Relaxed structures from a DFT study of B on Al's site in AlSb (F-43m)

They can include metastable forms and reference structures, such as a clean host or a free molecule. Learned potentials proposed many of the starting structures, and made any amorphous part.

A periodic cell (Al26BSb27), relaxed in r2SCAN+rVV10 with forces of up to 0.16 eV/Å left:
54
Lattice="9.2372 0 -9.2372 0 9.2372 -9.2372 9.2372 9.2372 0" pbc="T T T"
Al 15.436 15.437 -18.47
Sb 10.597 10.605 -17.117
Sb 17.09 17.101 -17.09
Sb 13.854 13.855 -16.948
Al 9.233 6.201 -15.433
Al 12.268 9.248 -15.443
Al 15.391 12.322 -15.39
Al 12.322 15.389 -15.389
Sb 10.778 7.704 -13.858
Sb 7.7 10.783 -13.853
Sb 13.857 10.766 -13.855
Sb 10.765 13.855 -13.856
Sb 16.946 13.854 -13.852
Sb 13.855 16.95 -13.856
Al 12.318 6.163 -12.317
Al 9.238 9.237 -12.313
Al 15.444 9.245 -12.268
Al 12.323 12.322 -12.32
Al 9.245 15.437 -12.272
Al 15.389 15.39 -12.322
Sb 10.777 4.624 -10.777
Sb 7.695 7.696 -10.78
Sb 13.858 7.703 -10.777
Sb 4.622 10.781 -10.772
Sb 10.78 10.783 -10.779
Sb 7.701 13.86 -10.774
Sb 13.857 13.855 -10.763
Sb 17.11 10.611 -10.599
Sb 10.626 17.102 -10.617
Al 6.208 3.031 -9.232
Al 3.041 6.201 -9.237
Al 9.236 6.159 -9.236
Al 6.162 9.236 -9.234
Al 12.313 9.235 -9.238
Al 9.239 12.314 -9.234
B 9.233 18.441 -9.241
Sb 7.696 4.623 -7.695
Sb 4.617 7.704 -7.693
Sb 10.779 7.695 -7.694
Sb 7.696 10.781 -7.693
Sb 13.852 10.78 -7.7
Sb 10.776 13.861 -7.697
Al 6.201 0.01 -6.2
Al 9.236 3.03 -6.209
Al 3.08 3.083 -6.157
Al 6.157 6.162 -6.155
Al 9.235 9.234 -6.158
Sb 4.619 4.621 -4.617
Sb 7.698 7.699 -4.613
Sb 10.775 10.78 -4.621
Al 6.159 3.083 -3.076
Al 3.038 0.009 -3.034
Al 0.004 3.03 -3.028
Al 3.027 3.03 -0.002

A periodic cell (Al26BSb27, charge -2), relaxed in r2SCAN+rVV10 with forces of up to 0.12 eV/Å left:
54
Lattice="9.2372 0 -9.2372 0 9.2372 -9.2372 9.2372 9.2372 0" pbc="T T T"
Al 15.291 15.282 -18.252
Sb 13.523 13.552 -17.144
Sb 16.978 17.005 -17.104
Sb 10.32 10.332 -16.814
Al 15.253 12.366 -15.475
Al 12.328 15.25 -15.47
Al 12.295 9.247 -15.369
Al 9.221 12.292 -15.365
Al 18.378 15.491 -15.44
Al 15.476 18.386 -15.434
Sb 13.873 16.845 -13.967
Sb 16.862 13.873 -13.947
Sb 10.787 7.661 -13.82
Sb 7.662 10.785 -13.809
Sb 13.896 10.763 -13.79
Sb 10.758 13.875 -13.784
Al 18.415 12.387 -12.387
Al 12.409 18.439 -12.438
Al 12.351 6.183 -12.257
Al 9.259 9.249 -12.31
Al 12.338 12.324 -12.283
Al 6.192 12.369 -12.263
Al 15.387 15.383 -12.33
Al 15.519 9.273 -12.179
Al 9.285 15.519 -12.183
Sb 10.725 4.649 -10.81
Sb 7.696 7.701 -10.787
Sb 4.644 10.746 -10.843
Sb 13.927 7.684 -10.706
Sb 10.792 10.782 -10.742
Sb 7.696 13.935 -10.705
Sb 13.883 13.858 -10.718
Sb 10.808 17.236 -10.702
Sb 17.24 10.739 -10.647
Al 6.272 3.038 -9.206
Al 9.245 6.187 -9.227
Al 3.065 6.259 -9.231
Al 12.358 9.243 -9.214
Al 6.18 9.267 -9.246
Al 9.254 12.354 -9.221
Sb 7.721 4.66 -7.653
Sb 4.652 7.744 -7.67
Sb 10.798 7.709 -7.672
Sb 7.696 10.817 -7.683
Sb 13.905 10.787 -7.665
Sb 10.777 13.93 -7.681
Al 3.112 3.138 -6.177
Al 6.189 6.213 -6.111
Al 9.273 9.292 -6.146
Sb 4.647 4.656 -4.59
Sb 7.748 7.75 -4.577
Sb 10.821 10.844 -4.62
B 0.921 0.875 -0.675
Al 2.41 2.407 -0.469

A periodic cell (Al26BSb27, charge -1, net moment 1 μB), relaxed in r2SCAN+rVV10 with forces of up to 0.23 eV/Å left:
54
Lattice="9.2372 0 -9.2372 0 9.2372 -9.2372 9.2372 9.2372 0" pbc="T T T"
Al 15.445 15.451 -18.428
Sb 10.593 10.612 -17.122
Sb 17.09 17.138 -17.079
Sb 13.85 13.844 -16.948
Al 12.26 9.253 -15.451
Al 9.235 12.252 -15.451
Al 15.397 12.324 -15.383
Al 12.335 15.384 -15.376
Al 18.438 15.454 -15.436
Al 15.436 18.42 -15.431
Sb 10.773 7.706 -13.86
Sb 7.68 10.78 -13.866
Sb 13.858 10.761 -13.853
Sb 10.762 13.845 -13.86
Sb 16.959 13.847 -13.84
Sb 13.864 16.946 -13.848
Al 12.321 6.174 -12.31
Al 9.232 9.251 -12.32
Al 15.456 9.258 -12.253
Al 6.166 12.324 -12.311
Al 12.329 12.325 -12.314
Al 15.392 15.385 -12.321
Al 9.285 15.452 -12.262
Al 12.285 18.418 -12.271
Sb 10.783 4.631 -10.772
Sb 7.697 7.701 -10.778
Sb 13.87 7.707 -10.763
Sb 4.614 10.781 -10.794
Sb 10.781 10.785 -10.771
Sb 13.873 13.848 -10.754
Sb 7.701 13.885 -10.773
Sb 17.124 10.62 -10.581
Sb 10.637 17.138 -10.615
Al 12.279 15.454 -9.273
Al 6.218 3.02 -9.225
Al 9.243 6.168 -9.229
Al 12.328 9.249 -9.222
Al 6.157 9.25 -9.241
Al 3.026 12.252 -9.242
Al 9.241 12.334 -9.233
B 9.229 18.439 -9.243
Sb 7.701 4.63 -7.689
Sb 4.616 7.707 -7.699
Sb 10.79 7.7 -7.681
Sb 7.704 10.784 -7.692
Sb 13.869 10.783 -7.671
Sb 10.78 13.887 -7.695
Al 3.077 3.09 -6.153
Al 6.165 6.174 -6.151
Al 9.251 9.249 -6.142
Sb 4.622 4.633 -4.614
Sb 7.711 7.705 -4.6
Sb 10.801 10.781 -4.596
Al 0.008 3.02 -3.013

A periodic cell (Al63BSb64, charge -1, net moment 1 μB), relaxed in r2SCAN+rVV10:
128
Lattice="-12.3163 0 12.3163 0 12.3163 12.3163 -12.3163 12.3163 0" pbc="T T T"
Al -3.011 3.004 0.01
Al -0.005 3.005 3.008
Al -9.303 12.316 3.011
Al -6.156 3.071 3.085
Al -3.078 6.155 3.079
Sb -4.62 4.622 4.62
Sb -7.7 7.705 4.617
Sb -10.786 10.777 4.608
Sb -13.87 13.851 4.604
Al -12.326 12.319 6.146
Al -9.231 3.071 6.162
Al -3.084 3.071 6.154
Al -6.157 6.164 6.159
Al -9.247 9.241 6.153
Al -6.158 12.315 6.159
Al -12.307 18.461 6.162
Sb -7.695 4.622 7.697
Sb -10.78 7.695 7.696
Sb -4.616 7.706 7.701
Sb -13.861 10.772 7.69
Sb -7.702 10.775 7.7
Sb -16.941 13.85 7.69
Sb -10.781 13.854 7.693
Sb -13.861 16.931 7.698
Al -6.161 3.07 9.233
Al -9.238 6.154 9.239
Al -12.321 9.234 9.234
Al -6.156 9.239 9.246
Al -15.401 12.312 9.231
Al -9.241 12.318 9.239
Al -12.317 15.394 9.237
Al -6.146 15.389 9.241
Al -15.392 18.477 9.241
Al -9.237 18.474 9.236
Al -12.306 3.004 9.307
Al -3.012 12.312 9.306
Sb -10.775 4.616 10.777
Sb -13.86 7.69 10.773
Sb -7.695 7.692 10.782
Sb -16.942 10.772 10.771
Sb -10.777 10.772 10.777
Sb -4.612 10.775 10.785
Sb -20.027 13.851 10.764
Sb -13.858 13.852 10.774
Sb -7.696 13.854 10.781
Sb -16.934 16.931 10.772
Sb -10.779 16.937 10.779
Sb -13.857 20.03 10.777
Al -9.307 3.005 12.311
Al -12.316 6.152 12.317
Al -15.398 9.234 12.312
Al -9.234 9.233 12.321
Al -18.483 12.318 12.307
Al -12.316 12.313 12.317
Al -6.149 12.317 12.325
Al -15.394 15.394 12.315
Al -9.239 15.394 12.318
Al -18.47 18.461 12.326
Al -12.317 18.486 12.316
Al -6.16 18.464 12.31
Al -15.337 21.618 12.338
B -12.317 24.614 12.316
Sb -23.266 13.69 13.681
Sb -13.707 23.278 13.698
Sb -20.022 10.777 13.847
Sb -20.049 16.894 13.838
Sb -16.904 20.035 13.845
Sb -13.856 4.616 13.857
Sb -16.936 7.694 13.853
Sb -10.773 7.69 13.86
Sb -13.855 10.771 13.857
Sb -7.691 10.772 13.861
Sb -16.937 13.854 13.852
Sb -10.774 13.852 13.859
Sb -4.61 13.852 13.87
Sb -13.853 16.936 13.854
Sb -7.699 16.931 13.861
Sb -10.777 20.03 13.855
Al -12.34 21.618 15.331
Al -15.348 24.595 15.342
Al -18.479 9.24 15.387
Al -12.311 9.232 15.4
Al -15.392 12.317 15.394
Al -9.232 12.312 15.402
Al -18.487 15.389 15.39
Al -12.316 15.393 15.396
Al -21.555 18.447 15.393
Al -15.397 18.474 15.395
Al -9.242 18.479 15.391
Al -18.462 21.543 15.399
Sb -13.851 7.692 16.939
Sb -16.932 10.775 16.932
Sb -10.772 10.772 16.943
Sb -20.045 13.84 16.903
Sb -7.689 13.847 16.945
Sb -13.852 13.854 16.941
Sb -23.111 16.894 16.9
Sb -16.935 16.924 16.934
Sb -10.771 16.931 16.934
Sb -20.017 20.001 16.932
Sb -13.847 20.035 16.903
Sb -16.913 23.096 16.912
Al -15.387 9.239 18.479
Al -12.307 12.318 18.486
Al -21.558 15.389 18.461
Al -15.393 15.39 18.488
Al -18.475 18.464 18.474
Al -12.322 18.464 18.472
Al -21.549 21.544 18.487
Al -15.401 21.544 18.462
Al -18.472 24.596 18.477
Sb -13.848 10.776 20.022
Sb -16.903 13.838 20.048
Sb -10.761 13.852 20.025
Sb -20.015 16.924 20.014
Sb -13.838 16.895 20.049
Sb -23.104 20.035 20.046
Sb -16.932 20 20.016
Sb -20.037 23.096 20.036
Al -18.486 21.544 21.548
Al -15.394 18.448 21.556
Al -24.611 21.618 21.615
Al -21.606 24.594 21.605
Sb -16.901 16.894 23.111
Sb -20.044 20.035 23.101
Sb -23.25 23.276 23.247
Sb -13.682 13.688 23.269
Al -21.615 21.617 24.61

A periodic cell (Al63BSb64), relaxed in r2SCAN+rVV10:
128
Lattice="-12.3163 0 12.3163 0 12.3163 12.3163 -12.3163 12.3163 0" pbc="T T T"
Al -3.02 3.018 0.004
Al -9.293 9.292 0.004
Al -3.023 0.005 3.022
Al -0.004 3.018 3.019
Al -12.314 9.292 3.023
Al -9.297 12.315 3.019
Al -6.157 3.078 3.079
Al -9.237 6.158 3.08
Al -3.079 6.156 3.079
Al -6.159 9.236 3.079
Sb -4.619 4.619 4.619
Sb -7.698 7.698 4.619
Sb -10.777 10.778 4.614
Sb -13.856 13.857 4.617
Al -9.237 3.078 6.16
Al -3.08 3.078 6.157
Al -6.158 6.158 6.158
Al -9.239 9.237 6.156
Al -3.078 9.236 6.159
Al -12.316 12.315 6.156
Sb -7.697 4.619 7.697
Sb -10.779 7.698 7.698
Sb -4.619 7.698 7.698
Sb -13.858 10.775 7.694
Sb -7.699 10.777 7.698
Sb -16.935 13.855 7.698
Sb -10.776 13.856 7.695
Sb -13.855 16.934 7.698
Al -6.159 3.078 9.237
Al -9.238 6.156 9.236
Al -3.079 6.158 9.237
Al -12.319 9.236 9.238
Al -6.158 9.236 9.237
Al -15.395 12.313 9.238
Al -9.239 12.316 9.237
Al -12.315 15.393 9.238
Al -9.293 0.004 9.294
Al -12.313 3.018 9.296
Al -0.003 9.292 9.296
Al -3.019 12.312 9.298
Sb -10.777 4.616 10.776
Sb -13.857 7.694 10.775
Sb -7.699 7.697 10.778
Sb -16.937 10.775 10.776
Sb -10.777 10.776 10.777
Sb -4.616 10.776 10.775
Sb -20.015 13.856 10.777
Sb -13.856 13.856 10.777
Sb -7.696 13.855 10.775
Sb -16.934 16.934 10.778
Sb -10.776 16.937 10.776
Sb -13.856 20.014 10.776
Al -9.297 3.018 12.312
Al -12.316 6.154 12.316
Al -15.395 9.236 12.315
Al -9.239 9.235 12.318
Al -3.022 9.293 12.312
Al -18.477 12.314 12.318
Al -12.317 12.315 12.317
Al -6.156 12.314 12.315
Al -15.395 15.393 12.319
Al -9.238 15.393 12.315
Al -18.475 18.473 12.321
Al -12.316 18.475 12.317
B -12.317 24.616 12.316
Sb -23.265 13.686 13.683
Sb -13.692 23.259 13.692
Sb -20.043 16.904 13.845
Sb -16.905 20.044 13.847
Sb -13.856 4.616 13.856
Sb -16.934 7.697 13.855
Sb -10.776 7.693 13.857
Sb -20.016 10.776 13.858
Sb -13.855 10.775 13.856
Sb -7.696 10.774 13.856
Sb -16.936 13.855 13.858
Sb -10.776 13.855 13.856
Sb -4.619 13.856 13.856
Sb -13.856 16.936 13.858
Sb -7.699 16.934 13.855
Sb -10.776 20.016 13.857
Al -12.314 9.235 15.395
Al -15.394 12.315 15.395
Al -9.237 12.313 15.395
Al -18.482 15.393 15.395
Al -12.317 15.392 15.396
Al -21.554 18.463 15.395
Al -15.396 18.479 15.395
Al -18.467 21.552 15.395
Sb -13.854 7.697 16.934
Sb -16.933 10.777 16.935
Sb -10.775 10.774 16.938
Sb -20.044 13.845 16.905
Sb -13.857 13.856 16.938
Sb -7.698 13.855 16.935
Sb -23.104 16.904 16.906
Sb -16.935 16.933 16.935
Sb -10.777 16.934 16.935
Sb -20.014 20.012 16.935
Sb -13.849 20.042 16.905
Sb -16.907 23.1 16.906
Al -18.474 12.319 18.474
Al -12.316 12.313 18.477
Al -21.554 15.393 18.467
Al -15.395 15.393 18.483
Al -24.628 18.473 18.475
Al -18.475 18.472 18.475
Al -12.321 18.473 18.474
Al -21.553 21.552 18.483
Al -15.397 21.552 18.467
Al -18.475 24.627 18.474
Sb -13.856 10.775 20.018
Sb -16.904 13.844 20.044
Sb -10.777 13.855 20.015
Sb -20.013 16.933 20.015
Sb -13.846 16.904 20.042
Sb -23.101 20.043 20.045
Sb -16.935 20.011 20.014
Sb -20.042 23.1 20.043
Al -18.466 15.392 21.554
Al -21.553 18.479 21.554
Al -15.395 18.462 21.554
Al -18.481 21.552 21.554
Sb -16.907 16.904 23.103
Sb -20.044 20.043 23.101
Sb -13.684 13.686 23.266
Sb -23.256 23.259 23.258
Al -18.475 18.473 24.629

A periodic cell (Al26BSb27), relaxed in HSE06:
54
Lattice="9.2372 0 -9.2372 0 9.2372 -9.2372 9.2372 9.2372 0" pbc="T T T"
Al 15.436 15.437 -18.47
Sb 10.597 10.605 -17.117
Sb 17.09 17.101 -17.09
Sb 13.854 13.855 -16.948
Al 9.233 6.201 -15.433
Al 12.268 9.248 -15.443
Al 15.391 12.322 -15.39
Al 12.322 15.389 -15.389
Sb 10.778 7.704 -13.858
Sb 7.7 10.783 -13.853
Sb 13.857 10.766 -13.855
Sb 10.765 13.855 -13.856
Sb 16.946 13.854 -13.852
Sb 13.855 16.95 -13.856
Al 12.318 6.163 -12.317
Al 9.238 9.237 -12.313
Al 15.444 9.245 -12.268
Al 12.323 12.322 -12.32
Al 9.245 15.437 -12.272
Al 15.389 15.39 -12.322
Sb 10.777 4.624 -10.777
Sb 7.695 7.696 -10.78
Sb 13.858 7.703 -10.777
Sb 4.622 10.781 -10.772
Sb 10.78 10.783 -10.779
Sb 7.701 13.86 -10.774
Sb 13.857 13.855 -10.763
Sb 17.11 10.611 -10.599
Sb 10.626 17.102 -10.617
Al 6.208 3.031 -9.232
Al 3.041 6.201 -9.237
Al 9.236 6.159 -9.236
Al 6.162 9.236 -9.234
Al 12.313 9.235 -9.238
Al 9.239 12.314 -9.234
B 9.233 18.441 -9.241
Sb 7.696 4.623 -7.695
Sb 4.617 7.704 -7.693
Sb 10.779 7.695 -7.694
Sb 7.696 10.781 -7.693
Sb 13.852 10.78 -7.7
Sb 10.776 13.861 -7.697
Al 6.201 0.01 -6.2
Al 9.236 3.03 -6.209
Al 3.08 3.083 -6.157
Al 6.157 6.162 -6.155
Al 9.235 9.234 -6.158
Sb 4.619 4.621 -4.617
Sb 7.698 7.699 -4.613
Sb 10.775 10.78 -4.621
Al 6.159 3.083 -3.076
Al 3.038 0.009 -3.034
Al 0.004 3.03 -3.028
Al 3.027 3.03 -0.002

A periodic cell (Al26BSb27, charge -1, net moment 1 μB), relaxed in HSE06:
54
Lattice="9.2372 0 -9.2372 0 9.2372 -9.2372 9.2372 9.2372 0" pbc="T T T"
Al 15.445 15.451 -18.428
Sb 10.593 10.612 -17.122
Sb 17.09 17.138 -17.079
Sb 13.85 13.844 -16.948
Al 12.26 9.253 -15.451
Al 9.235 12.252 -15.451
Al 15.397 12.324 -15.383
Al 12.335 15.384 -15.376
Al 18.438 15.454 -15.436
Al 15.436 18.42 -15.431
Sb 10.773 7.706 -13.86
Sb 7.68 10.78 -13.866
Sb 13.858 10.761 -13.853
Sb 10.762 13.845 -13.86
Sb 16.959 13.847 -13.84
Sb 13.864 16.946 -13.848
Al 12.321 6.174 -12.31
Al 9.232 9.251 -12.32
Al 15.456 9.258 -12.253
Al 6.166 12.324 -12.311
Al 12.329 12.325 -12.314
Al 15.392 15.385 -12.321
Al 9.285 15.452 -12.262
Al 12.285 18.418 -12.271
Sb 10.783 4.631 -10.772
Sb 7.697 7.701 -10.778
Sb 13.87 7.707 -10.763
Sb 4.614 10.781 -10.794
Sb 10.781 10.785 -10.771
Sb 13.873 13.848 -10.754
Sb 7.701 13.885 -10.773
Sb 17.124 10.62 -10.581
Sb 10.637 17.138 -10.615
Al 12.279 15.454 -9.273
Al 6.218 3.02 -9.225
Al 9.243 6.168 -9.229
Al 12.328 9.249 -9.222
Al 6.157 9.25 -9.241
Al 3.026 12.252 -9.242
Al 9.241 12.334 -9.233
B 9.229 18.439 -9.243
Sb 7.701 4.63 -7.689
Sb 4.616 7.707 -7.699
Sb 10.79 7.7 -7.681
Sb 7.704 10.784 -7.692
Sb 13.869 10.783 -7.671
Sb 10.78 13.887 -7.695
Al 3.077 3.09 -6.153
Al 6.165 6.174 -6.151
Al 9.251 9.249 -6.142
Sb 4.622 4.633 -4.614
Sb 7.711 7.705 -4.6
Sb 10.801 10.781 -4.596
Al 0.008 3.02 -3.013

A periodic cell (Al26BSb27, charge -2), relaxed in HSE06:
54
Lattice="9.2372 0 -9.2372 0 9.2372 -9.2372 9.2372 9.2372 0" pbc="T T T"
Al 15.3 15.294 -18.228
Sb 13.536 13.557 -17.159
Sb 16.991 17.021 -17.121
Sb 10.349 10.363 -16.814
Al 15.252 12.381 -15.477
Al 12.35 15.248 -15.475
Al 18.36 15.492 -15.451
Al 12.293 9.243 -15.365
Al 9.224 12.292 -15.357
Al 15.479 18.368 -15.441
Sb 13.86 16.859 -13.954
Sb 16.873 13.864 -13.937
Sb 10.775 7.655 -13.829
Sb 7.66 10.776 -13.817
Sb 13.903 10.765 -13.796
Sb 10.764 13.889 -13.79
Al 18.422 12.379 -12.373
Al 12.397 18.449 -12.418
Al 12.35 6.189 -12.26
Al 9.257 9.245 -12.311
Al 12.338 12.325 -12.29
Al 6.198 12.365 -12.263
Al 15.386 15.384 -12.338
Al 15.516 9.265 -12.178
Al 9.276 15.512 -12.182
Sb 10.732 4.651 -10.807
Sb 7.695 7.698 -10.785
Sb 4.643 10.754 -10.835
Sb 13.933 7.675 -10.696
Sb 10.791 10.784 -10.744
Sb 7.683 13.942 -10.694
Sb 13.883 13.862 -10.725
Sb 10.8 17.229 -10.699
Sb 17.23 10.739 -10.642
Al 6.271 3.044 -9.207
Al 9.248 6.185 -9.227
Al 3.065 6.258 -9.23
Al 12.359 9.24 -9.216
Al 6.177 9.266 -9.245
Al 9.249 12.357 -9.222
Sb 7.725 4.657 -7.651
Sb 4.651 7.742 -7.666
Sb 10.806 7.701 -7.67
Sb 7.689 10.822 -7.681
Sb 13.914 10.778 -7.668
Sb 10.772 13.934 -7.682
Al 3.114 3.132 -6.187
Al 9.272 9.289 -6.155
Al 6.189 6.205 -6.11
Sb 4.644 4.651 -4.589
Sb 7.748 7.748 -4.579
Sb 10.819 10.843 -4.625
B 0.907 0.863 -0.665
Al 2.398 2.399 -0.479

A periodic cell (Al26BSb27), relaxed in DD-RSH-CAM:
54
Lattice="9.2372 0 -9.2372 0 9.2372 -9.2372 9.2372 9.2372 0" pbc="T T T"
Al 15.436 15.437 -18.47
Sb 10.597 10.605 -17.117
Sb 17.09 17.101 -17.09
Sb 13.854 13.855 -16.948
Al 9.233 6.201 -15.433
Al 12.268 9.248 -15.443
Al 15.391 12.322 -15.39
Al 12.322 15.389 -15.389
Sb 10.778 7.704 -13.858
Sb 7.7 10.783 -13.853
Sb 13.857 10.766 -13.855
Sb 10.765 13.855 -13.856
Sb 16.946 13.854 -13.852
Sb 13.855 16.95 -13.856
Al 12.318 6.163 -12.317
Al 9.238 9.237 -12.313
Al 15.444 9.245 -12.268
Al 12.323 12.322 -12.32
Al 9.245 15.437 -12.272
Al 15.389 15.39 -12.322
Sb 10.777 4.624 -10.777
Sb 7.695 7.696 -10.78
Sb 13.858 7.703 -10.777
Sb 4.622 10.781 -10.772
Sb 10.78 10.783 -10.779
Sb 7.701 13.86 -10.774
Sb 13.857 13.855 -10.763
Sb 17.11 10.611 -10.599
Sb 10.626 17.102 -10.617
Al 6.208 3.031 -9.232
Al 3.041 6.201 -9.237
Al 9.236 6.159 -9.236
Al 6.162 9.236 -9.234
Al 12.313 9.235 -9.238
Al 9.239 12.314 -9.234
B 9.233 18.441 -9.241
Sb 7.696 4.623 -7.695
Sb 4.617 7.704 -7.693
Sb 10.779 7.695 -7.694
Sb 7.696 10.781 -7.693
Sb 13.852 10.78 -7.7
Sb 10.776 13.861 -7.697
Al 6.201 0.01 -6.2
Al 9.236 3.03 -6.209
Al 3.08 3.083 -6.157
Al 6.157 6.162 -6.155
Al 9.235 9.234 -6.158
Sb 4.619 4.621 -4.617
Sb 7.698 7.699 -4.613
Sb 10.775 10.78 -4.621
Al 6.159 3.083 -3.076
Al 3.038 0.009 -3.034
Al 0.004 3.03 -3.028
Al 3.027 3.03 -0.002

A periodic cell (Al26BSb27, charge -1, net moment 1 μB), relaxed in DD-RSH-CAM:
54
Lattice="9.2372 0 -9.2372 0 9.2372 -9.2372 9.2372 9.2372 0" pbc="T T T"
Al 15.445 15.451 -18.428
Sb 10.593 10.612 -17.122
Sb 17.09 17.138 -17.079
Sb 13.85 13.844 -16.948
Al 12.26 9.253 -15.451
Al 9.235 12.252 -15.451
Al 15.397 12.324 -15.383
Al 12.335 15.384 -15.376
Al 18.438 15.454 -15.436
Al 15.436 18.42 -15.431
Sb 10.773 7.706 -13.86
Sb 7.68 10.78 -13.866
Sb 13.858 10.761 -13.853
Sb 10.762 13.845 -13.86
Sb 16.959 13.847 -13.84
Sb 13.864 16.946 -13.848
Al 12.321 6.174 -12.31
Al 9.232 9.251 -12.32
Al 15.456 9.258 -12.253
Al 6.166 12.324 -12.311
Al 12.329 12.325 -12.314
Al 15.392 15.385 -12.321
Al 9.285 15.452 -12.262
Al 12.285 18.418 -12.271
Sb 10.783 4.631 -10.772
Sb 7.697 7.701 -10.778
Sb 13.87 7.707 -10.763
Sb 4.614 10.781 -10.794
Sb 10.781 10.785 -10.771
Sb 13.873 13.848 -10.754
Sb 7.701 13.885 -10.773
Sb 17.124 10.62 -10.581
Sb 10.637 17.138 -10.615
Al 12.279 15.454 -9.273
Al 6.218 3.02 -9.225
Al 9.243 6.168 -9.229
Al 12.328 9.249 -9.222
Al 6.157 9.25 -9.241
Al 3.026 12.252 -9.242
Al 9.241 12.334 -9.233
B 9.229 18.439 -9.243
Sb 7.701 4.63 -7.689
Sb 4.616 7.707 -7.699
Sb 10.79 7.7 -7.681
Sb 7.704 10.784 -7.692
Sb 13.869 10.783 -7.671
Sb 10.78 13.887 -7.695
Al 3.077 3.09 -6.153
Al 6.165 6.174 -6.151
Al 9.251 9.249 -6.142
Sb 4.622 4.633 -4.614
Sb 7.711 7.705 -4.6
Sb 10.801 10.781 -4.596
Al 0.008 3.02 -3.013

A periodic cell (Al26BSb27, charge -2), relaxed in DD-RSH-CAM:
54
Lattice="9.2372 0 -9.2372 0 9.2372 -9.2372 9.2372 9.2372 0" pbc="T T T"
Al 15.298 15.291 -18.227
Sb 13.527 13.55 -17.165
Sb 16.996 17.027 -17.129
Sb 10.334 10.349 -16.813
Al 15.249 12.38 -15.48
Al 12.347 15.244 -15.478
Al 18.361 15.495 -15.452
Al 12.293 9.245 -15.365
Al 9.224 12.292 -15.358
Al 15.481 18.37 -15.442
Sb 13.862 16.855 -13.96
Sb 16.87 13.867 -13.941
Sb 10.777 7.655 -13.829
Sb 7.659 10.778 -13.815
Sb 13.904 10.765 -13.796
Sb 10.763 13.888 -13.789
Al 18.418 12.381 -12.374
Al 12.4 18.445 -12.422
Al 12.352 6.189 -12.259
Al 9.258 9.246 -12.311
Al 12.338 12.325 -12.289
Al 6.198 12.368 -12.262
Al 15.386 15.383 -12.337
Al 15.517 9.267 -12.176
Al 9.279 15.513 -12.181
Sb 10.732 4.652 -10.806
Sb 7.695 7.698 -10.786
Sb 4.643 10.754 -10.835
Sb 13.936 7.676 -10.695
Sb 10.792 10.784 -10.744
Sb 7.685 13.944 -10.693
Sb 13.883 13.861 -10.723
Sb 10.801 17.229 -10.698
Sb 17.23 10.736 -10.638
Al 6.27 3.042 -9.206
Al 9.248 6.186 -9.226
Al 3.065 6.257 -9.23
Al 12.36 9.24 -9.216
Al 6.178 9.266 -9.245
Al 9.249 12.357 -9.222
Sb 7.725 4.657 -7.651
Sb 4.651 7.743 -7.667
Sb 10.806 7.702 -7.669
Sb 7.689 10.823 -7.68
Sb 13.913 10.779 -7.666
Sb 10.772 13.934 -7.681
Al 3.113 3.133 -6.185
Al 9.273 9.29 -6.153
Al 6.189 6.207 -6.11
Sb 4.644 4.652 -4.59
Sb 7.749 7.748 -4.578
Sb 10.819 10.844 -4.621
B 0.912 0.866 -0.669
Al 2.402 2.402 -0.472
